Cubic Sc2AuSn from first principles

Sc2AuSn was modelled from Li2AuSn (F-43m) by replacing Li by Sc.

We optimised the atoms and lattice with plane-wave r2SCAN in VASP, keeping the symmetry. For comparison we relaxed it with PBEsol (VASP) and the machine-learned potential PET-MAD-S 1.6.

Computing times, on virtual CPUs of a shared Intel Xeon server
Method | k-points | One run
r2SCAN (VASP) | 10×10×10 | 1.9 min on 1 CPU
PBEsol (VASP) | 10×10×10 | 50 s on 1 CPU
PET-MAD-S 1.6 | n/a | under 1 s on 1 CPU
One run is the wall time to compute the 4-atom cell from scratch, at fixed geometry with those k-points, plus any analysis of its bands, orbitals and charges, which differs between methods.

A machine-learned potential finds that this structure, once disturbed, distorts and gains at least 298 meV per atom. The Fermi velocity is from interpolated bands, which at times puts it 10 to 20% too low. The density of states is a broadened average over interpolated bands, and can be 20% or more from the value at the Fermi level itself.

data_Sc2AuSn
_symmetry_space_group_name_H-M 'F-43m'
_symmetry_Int_Tables_number 216
_cell_length_a 6.962
_cell_length_b 6.962
_cell_length_c 6.962
_cell_angle_alpha 90
_cell_angle_beta 90
_cell_angle_gamma 90
loop_
_atom_site_label
_atom_site_fract_x
_atom_site_fract_y
_atom_site_fract_z
Sc1 0 0 0.5
Sc2 0.25 0.25 0.75
Sn1 0 0 0
Au1 0.25 0.25 0.25

At 0 K, PET-MAD-S 1.6 finds it unstable against strain.

Property | Method and value
Formation energy (eV/atom) | r2SCAN gives −0.190, PBEsol gives −0.263, PET-MAD-S 1.6 gives −0.246
Volume per atom (Å³) | r2SCAN gives 21.09, PBEsol gives 20.43, PET-MAD-S 1.6 gives 20.92
Density of states at E_F (states/eV per atom) | r2SCAN gives 1.85, PBEsol gives 1.95
Mean Fermi velocity (10⁵ m/s) | r2SCAN gives 1.5, PBEsol gives 1.4

It has no band gap in r2SCAN, and the states at the Fermi level are mainly Sc d.